Relaxed structures: TaRu3

Films of TaRu3 with (0001) faces were cut to different thicknesses. Each has the bulk's composition, and bare surfaces. The in-plane lattice was held at the bulk's, and all atoms relaxed.

TaRu3 (R-3m), relaxed in r2SCAN:
{"group": "R-3m", "cell": {"a": 5.517, "c": 19.818}, "sites": [["Ru", "9e", 0, 0.5, 0], ["Ru", "18h", 0.0003, 0.5002, 0.7791], ["Ta", "3a", 0, 0, 0], ["Ta", "6c", 0, 0, 0.225]]}

TaRu3 (R-3m), relaxed in PBEsol:
{"group": "R-3m", "cell": {"a": 5.491, "c": 19.735}, "sites": [["Ru", "9e", 0, 0.5, 0], ["Ru", "18h", 0.0002, 0.5001, 0.221], ["Ta", "3a", 0, 0, 0], ["Ta", "6c", 0, 0, 0.2248]]}

TaRu3 (R-3m), relaxed in r2SCAN+SOC:
{"group": "R-3m", "cell": {"a": 5.517, "c": 19.82}, "sites": [["Ru", "9e", 0, 0.5, 0], ["Ru", "18h", 0.0004, 0.5002, 0.779], ["Ta", "3a", 0, 0, 0], ["Ta", "6c", 0, 0, 0.2249]]}

The (0001) surface of TaRu3 (R-3m), 8.8 Å film, relaxed in r2SCAN:
16
Lattice="5.5174 0 0 -2.7587 4.7782 0 0 0 19.5787" pbc="T T F"
Ru 1.367 0.79 6.543
Ru 4.15 0.79 6.543
Ru 2.759 3.199 6.543
Ta 0 3.185 6.684
Ta 2.759 1.593 8.58
Ru 0 1.592 8.683
Ru -1.38 3.982 8.683
Ru 1.38 3.982 8.683
Ru 1.378 0.796 10.896
Ru 4.139 0.796 10.896
Ru 2.759 3.187 10.896
Ta 0 3.185 10.999
Ta 2.759 1.593 12.895
Ru 0 1.579 13.036
Ru -1.391 3.989 13.036
Ru 1.391 3.989 13.036

The (0001) surface of TaRu3 (R-3m), 8.8 Å film, relaxed in PBEsol:
16
Lattice="5.4915 0 0 -2.7457 4.7558 0 0 0 19.5787" pbc="T T F"
Ru 1.362 0.786 6.562
Ru 4.129 0.786 6.562
Ru 2.746 3.183 6.562
Ta 0 3.171 6.677
Ta 2.746 1.585 8.599
Ru 0 1.583 8.687
Ru -1.375 3.964 8.687
Ru 1.375 3.964 8.687
Ru 1.371 0.792 10.891
Ru 4.12 0.792 10.891
Ru 2.746 3.173 10.891
Ta 0 3.171 10.98
Ta 2.746 1.585 12.901
Ru 0 1.573 13.017
Ru -1.384 3.969 13.017
Ru 1.384 3.969 13.017

The (0001) surface of TaRu3 (R-3m), 15.4 Å film, relaxed in r2SCAN:
28
Lattice="5.5174 0 0 -2.7587 4.7782 0 0 0 26.1574" pbc="T T F"
Ru 1.364 0.788 6.52
Ru 4.153 0.788 6.52
Ru 2.759 3.203 6.52
Ta 0 3.185 6.679
Ta 2.759 1.593 8.562
Ru 0 1.582 8.668
Ru -1.389 3.987 8.668
Ru 1.389 3.987 8.668
Ru 1.386 0.8 10.863
Ru 4.131 0.8 10.863
Ta 0 3.185 10.931
Ru 2.759 3.177 10.863
Ru 0 1.593 13.079
Ta 2.759 1.593 13.079
Ru -1.379 3.982 13.079
Ru 1.379 3.982 13.079
Ta 0 0 15.227
Ru 2.759 0.008 15.295
Ru 1.386 2.385 15.295
Ru 4.131 2.385 15.295
Ru 0 1.603 17.489
Ru -1.37 3.977 17.489
Ru 1.37 3.977 17.489
Ta 2.759 1.593 17.595
Ta 0 0 19.478
Ru -1.364 2.398 19.638
Ru 1.364 2.398 19.638
Ru 0 4.761 19.638

The (0001) surface of TaRu3 (R-3m), 15.4 Å film, relaxed in PBEsol:
28
Lattice="5.4915 0 0 -2.7457 4.7558 0 0 0 26.1574" pbc="T T F"
Ru 1.359 0.785 6.553
Ru 4.133 0.785 6.553
Ru 2.746 3.187 6.553
Ta 0 3.171 6.684
Ta 2.746 1.585 8.6
Ru 0 1.575 8.686
Ru -1.381 3.968 8.686
Ru 1.381 3.968 8.686
Ru 1.377 0.795 10.87
Ru 4.115 0.795 10.87
Ta 0 3.171 10.941
Ru 2.746 3.166 10.87
Ru 0 1.585 13.079
Ta 2.746 1.585 13.079
Ru -1.373 3.963 13.079
Ru 1.373 3.963 13.079
Ta 0 0 15.216
Ru 2.746 0.005 15.287
Ru 1.377 2.376 15.287
Ru 4.115 2.376 15.287
Ru 0 1.595 17.472
Ru -1.364 3.958 17.472
Ru 1.364 3.958 17.472
Ta 2.746 1.585 17.557
Ta 0 0 19.474
Ru -1.359 2.386 19.604
Ru 1.359 2.386 19.604
Ru 0 4.74 19.604

The (0001) surface of TaRu3 (R-3m), 21.9 Å film, relaxed in r2SCAN:
40
Lattice="5.5174 0 0 -2.7587 4.7782 0 0 0 32.7361" pbc="T T F"
Ru 1.365 0.788 6.508
Ru 4.152 0.788 6.508
Ru 2.759 3.202 6.508
Ta 0 3.185 6.664
Ta 2.759 1.593 8.553
Ru 0 1.586 8.655
Ru -1.385 3.985 8.655
Ru 1.385 3.985 8.655
Ru 1.38 0.797 10.845
Ru 4.137 0.797 10.845
Ru 2.759 3.185 10.845
Ta 0 3.185 10.929
Ta 2.759 1.593 13.019
Ru 0 1.596 13.067
Ru -1.376 3.98 13.067
Ru 1.376 3.98 13.067
Ta 0 0 15.217
Ru 2.759 0.006 15.295
Ru 1.385 2.386 15.295
Ru 4.133 2.386 15.295
Ru 0 1.586 17.441
Ru -1.385 3.985 17.441
Ru 1.385 3.985 17.441
Ta 2.759 1.593 17.52
Ta 0 0 19.717
Ru -1.376 2.391 19.669
Ru 1.376 2.391 19.669
Ru 0 4.775 19.669
Ta 0 3.185 21.807
Ru 1.379 0.796 21.891
Ru 4.139 0.796 21.891
Ru 2.759 3.186 21.891
Ru 2.759 0.007 24.081
Ru 1.385 2.386 24.081
Ru 4.132 2.386 24.081
Ta 0 0 24.183
Ta 0 3.185 26.072
Ru 1.394 0.805 26.228
Ru 4.124 0.805 26.228
Ru 2.759 3.169 26.228

The (0001) surface of TaRu3 (R-3m), 21.9 Å film, relaxed in PBEsol:
40
Lattice="5.4915 0 0 -2.7457 4.7558 0 0 0 32.7361" pbc="T T F"
Ru 1.359 0.785 6.556
Ru 4.132 0.785 6.556
Ru 2.746 3.186 6.556
Ta 0 3.171 6.684
Ta 2.746 1.585 8.603
Ru 0 1.578 8.687
Ru -1.379 3.967 8.687
Ru 1.379 3.967 8.687
Ru 1.372 0.792 10.869
Ru 4.119 0.792 10.869
Ta 0 3.171 10.949
Ru 2.746 3.172 10.869
Ta 2.746 1.585 13.047
Ru 0 1.588 13.079
Ru -1.37 3.962 13.079
Ru 1.37 3.962 13.079
Ta 0 0 15.223
Ru 2.746 0.003 15.297
Ru 1.376 2.376 15.297
Ru 4.116 2.376 15.297
Ru 0 1.582 17.439
Ru -1.376 3.965 17.439
Ru 1.376 3.965 17.439
Ta 2.746 1.585 17.513
Ta 0 0 19.689
Ru -1.37 2.379 19.657
Ru 1.37 2.379 19.657
Ru 0 4.753 19.657
Ta 0 3.171 21.787
Ru 1.374 0.793 21.867
Ru 4.118 0.793 21.867
Ru 2.746 3.169 21.867
Ru 2.746 0.007 24.049
Ru 1.379 2.374 24.049
Ru 4.112 2.374 24.049
Ta 0 0 24.133
Ta 0 3.171 26.052
Ru 1.386 0.8 26.18
Ru 4.105 0.8 26.18
Ru 2.746 3.155 26.18

The (0001) surface of TaRu3 (R-3m), 21.9 Å film, relaxed in r2SCAN+SOC:
40
Lattice="5.5172 0 0 -2.7586 4.7781 0 0 0 32.7361" pbc="T T F"
Ru 1.365 0.788 6.508
Ru 4.152 0.788 6.508
Ru 2.759 3.201 6.508
Ta 0 3.185 6.661
Ta 2.759 1.593 8.555
Ru 0 1.586 8.654
Ru -1.385 3.985 8.654
Ru 1.385 3.985 8.654
Ru 1.38 0.797 10.846
Ru 4.137 0.797 10.846
Ru 2.759 3.185 10.846
Ta 0 3.185 10.928
Ta 2.759 1.593 13.018
Ru 0 1.596 13.068
Ru -1.377 3.98 13.068
Ru 1.377 3.98 13.068
Ta 0 0 15.218
Ru 2.759 0.006 15.294
Ru 1.385 2.386 15.294
Ru 4.132 2.386 15.294
Ru 0 1.586 17.443
Ru -1.385 3.985 17.443
Ru 1.385 3.985 17.443
Ta 2.759 1.593 17.518
Ta 0 0 19.718
Ru -1.377 2.391 19.668
Ru 1.377 2.391 19.668
Ru 0 4.775 19.668
Ta 0 3.185 21.808
Ru 1.379 0.796 21.891
Ru 4.139 0.796 21.891
Ru 2.759 3.186 21.891
Ru 2.759 0.007 24.082
Ru 1.385 2.386 24.082
Ru 4.132 2.386 24.082
Ta 0 0 24.181
Ta 0 3.185 26.075
Ru 1.393 0.804 26.229
Ru 4.124 0.804 26.229
Ru 2.759 3.169 26.229
